Triclinic MnCr2Te4 from first principles

This crystal was built from MnCr2Se4 (C2/m) by replacing Se by Te.

The DFT code relaxed the cell in PBEsol, with the DFT code's soft PAW datasets, plane waves to 420 eV, Gaussian smearing of 0.1 eV. A copy was also relaxed with the machine-learned potential PET-OMat-S, r2SCAN and the hybrid HSE06.

Computing times, on virtual CPUs of a shared AMD EPYC server
Method | k-points | One run
PBEsol | 5×5×4 | 86 s on 2 CPUs
r2SCAN | 5×5×4 | 83 s on 4 CPUs
HSE06 | 5×5×4 | 76 s on 16 CPUs
HSEsol | 5×5×4 | 72 s on 16 CPUs
PET-OMat-S | n/a | under 1 s on 1 CPU
PBEsol+DMFT (w2dynamics) | 8×6×6 | not given
One run is the wall time to compute the 14-atom cell from scratch, at fixed geometry with those k-points, plus any analysis of its bands, orbitals and charges, which differs between methods. DMFT's k-points and times are for primitive cells, which can have fewer atoms, and one run covers its bands and all the iterations of its loop.

The formation energy's elemental references include antiferromagnetic fcc Mn. The density of states is a broadened average over interpolated bands, and can be 20% or more from the value at the Fermi level itself. Bulk MnCr2Te4 was computed with one antiparallel order, which can lower its symmetry. At its relaxed geometry under PBEsol, the parallel order ends within 15 meV per magnetic atom, so the true order is left open.

Property | PBEsol | PET-OMat-S | r2SCAN | HSE06
Formation energy (eV/atom) | −0.106 | −0.222 | −0.479 | −0.557
Volume per atom (Å³) | 22.79 | 24.96 | 25.53 | 25.88
Bulk modulus (GPa) | 48 | 43 | 46 | n/a
Density of states within 0.4 eV of E_F (states/eV per atom) | 0.54 | n/a | n/a | n/a
Shear modulus (GPa) | 27 | 26 | 27 | n/a
Debye temperature from elasticity (K) | 230 | 228 | 232 | n/a

It has no band gap in PBEsol, and the states at the Fermi level are mainly Cr d and Mn d. Dynamical mean-field theory (PBEsol+DMFT in w2dynamics; U = 4.5 eV and J = 0.7 eV on Cr d; U = 6 eV and J = 0.76 eV on Mn d; a static U of 2 eV on Te p) describes the paramagnet at 600 K. Such results depend on U and J, and some true Mott insulators stay metals. The paramagnet is a bad metal, in which d electrons of Cr and Mn scatter too strongly to form quasiparticles, so it has no mass enhancement. It has unscreened d moments of up to 4.5 μB.

At 0 K, PBEsol finds no imaginary vibration at the zone centre.

Triclinic, P-1 (No. 2), with a = 3.954 Å, b = 6.811 Å, c = 7.082 Å, α = 118.2°, β = 105.8°, γ = 90.7°
Cr 2i (0.255, 0.270, 0.500)
Mn 1a (0, 0, 0)
Te 2i (0.111, 0.461, 0.239), 2i (0.367, 0.036, 0.734)